Relaxed structures: In2GaP2As

In In2GaP2As, every Ga atom was replaced by B or Al. Each began in the structure of In2GaP2As, and the atoms and the lattice relaxed within its symmetry.

In2GaP2As (Cm), relaxed in HSE06 (VASP):
{"group": "Cm", "cell": {"a": 13.643, "b": 4.1, "c": 5.832, "beta": 115.16}, "sites": [["As", "2a", 0.1593, 0, 0.3947], ["Ga", "2a", 0.4958, 0.5, 0.9922], ["In", "2a", 0.1645, 0.5, 0.6753], ["In", "2a", 0.34, 0, 0.3355], ["P", "2a", 0.3414, 0.5, 0.0785], ["P", "2a", 0.499, 0, 0.7738]]}

In2GaP2As (Cm), relaxed in PBEsol (VASP):
{"group": "Cm", "cell": {"a": 13.601, "b": 4.086, "c": 5.815, "beta": 115.16}, "sites": [["As", "2a", 0.1591, 0, 0.3938], ["Ga", "2a", 0.4955, 0.5, 0.9914], ["In", "2a", 0.1644, 0.5, 0.6759], ["In", "2a", 0.3404, 0, 0.3358], ["P", "2a", 0.3416, 0.5, 0.0784], ["P", "2a", 0.499, 0, 0.7748]]}

In2BP2As (Cm), relaxed in HSE06 (VASP):
{"group": "Cm", "cell": {"a": 12.909, "b": 3.795, "c": 5.65, "beta": 115.54}, "sites": [["As", "2a", 0.1434, 0, 0.351], ["B", "2a", 0.4949, 0.5, 0.9998], ["In", "2a", 0.1614, 0.5, 0.6759], ["In", "2a", 0.3444, 0, 0.3425], ["P", "2a", 0.3578, 0.5, 0.0655], ["P", "2a", 0.4981, 0, 0.8152]]}

In2BP2As (Cm), relaxed in PBEsol (VASP):
{"group": "Cm", "cell": {"a": 12.887, "b": 3.78, "c": 5.643, "beta": 115.57}, "sites": [["As", "2a", 0.1434, 0, 0.3498], ["B", "2a", 0.4945, 0.5, 0.9981], ["In", "2a", 0.161, 0.5, 0.6769], ["In", "2a", 0.3451, 0, 0.3436], ["P", "2a", 0.3579, 0.5, 0.0647], ["P", "2a", 0.498, 0, 0.8171]]}

In2AlP2As (Cm), relaxed in HSE06 (VASP):
{"group": "Cm", "cell": {"a": 13.628, "b": 4.103, "c": 5.817, "beta": 115.08}, "sites": [["Al", "2a", 0.4959, 0.5, 0.9913], ["As", "2a", 0.1589, 0, 0.3939], ["In", "2a", 0.1646, 0.5, 0.6753], ["In", "2a", 0.34, 0, 0.3356], ["P", "2a", 0.3417, 0.5, 0.0784], ["P", "2a", 0.499, 0, 0.7755]]}

In2AlP2As (Cm), held on the lattice of In2GaP2As, relaxed in HSE06 (VASP):
{"group": "Cm", "cell": {"a": 13.643, "b": 4.1, "c": 5.832, "beta": 115.16}, "sites": [["Al", "2a", 0.4958, 0.5, 0.9914], ["As", "2a", 0.1589, 0, 0.3938], ["In", "2a", 0.1646, 0.5, 0.6753], ["In", "2a", 0.34, 0, 0.3357], ["P", "2a", 0.3417, 0.5, 0.0784], ["P", "2a", 0.499, 0, 0.7753]]}

In2AlP2As (Cm), held on the lattice of In2GaP2As, relaxed in PBEsol (VASP):
{"group": "Cm", "cell": {"a": 13.599, "b": 4.089, "c": 5.809, "beta": 115.15}, "sites": [["Al", "2a", 0.4956, 0.5, 0.9903], ["As", "2a", 0.159, 0, 0.394], ["In", "2a", 0.1647, 0.5, 0.676], ["In", "2a", 0.3401, 0, 0.3358], ["P", "2a", 0.3416, 0.5, 0.0786], ["P", "2a", 0.499, 0, 0.7752]]}
